Hexagonal CdN2 from first principles

This crystal was modelled from HgN2 (C2/m) by replacing Hg by Cd.

We optimised the atoms and lattice with plane-wave PBEsol in Quantum ESPRESSO, keeping the symmetry. We then ran MVS (VASP) on the result. For comparison we relaxed it with r2SCAN (VASP).

Computing times, on virtual CPUs of a shared Intel Xeon server
Method | k-points | One run
PBEsol (Quantum ESPRESSO) | 14×14×5 | 41 s on 1 CPU
MVS (VASP) | 14×14×5 | not given
r2SCAN (VASP) | 14×14×5 | not given
HSE06 (VASP) | 8×8×3 | not given
RPA@r2SCAN (VASP) | n/a | not given
One run is the wall time to compute the 3-atom cell from scratch, at fixed geometry with those k-points, plus any analysis of its bands, orbitals and charges, which differs between methods. The RPA's time for a cell covers about twenty starts of its program, on the primitive cell and several k-meshes, which count as one run.

The cell's proportions changed by 43% as it relaxed. The Fermi velocity is from interpolated bands, which at times puts it 10 to 20% too low. MVS is the meta-GGA “made very simple”, a forerunner of SCAN. The density of states is a broadened average over interpolated bands, and can be 20% or more from the value at the Fermi level itself.

Hexagonal, P6/mmm (No. 191), with a = 2.973 Å, c = 6.649 Å
N 2e (0, 0, 0.416)
Cd 1a (0, 0, 0)

Property | Method and value
Formation energy (eV/atom) | PBEsol gives 0.171, r2SCAN gives 0.134
Volume per atom (Å³) | PBEsol gives 16.97, r2SCAN gives 17.74
Density of states at E_F (states/eV per atom) | PBEsol gives 0.25, MVS gives 0.21, r2SCAN gives 0.26
Highest phonon at Γ (cm⁻¹) | PBEsol gives 2265, r2SCAN gives 2375
Mean Fermi velocity (10⁵ m/s) | PBEsol gives 3.8, MVS gives 4.2, r2SCAN gives 3.7

It has no band gap in PBEsol, and the states at the Fermi level are mainly N p. PBEsol in the program VASP has no result, as its relaxation didn't settle in 14 steps. The machine-learned potential SevenNet-0 has no result, as it relaxes the parent to another structure.

At 0 K, PBEsol finds no imaginary vibration at the zone centre. In PBEsol it is unstable against its elements. The RPA's numerical error is about 5 meV per atom in a crystal with a clear gap and 15 in one without, or at times three times that, so it doesn't resolve smaller differences. In RPA@r2SCAN (VASP), at the PBEsol geometry and so with some strain energy, this crystal's formation energy from the elements is 0.212 eV/atom.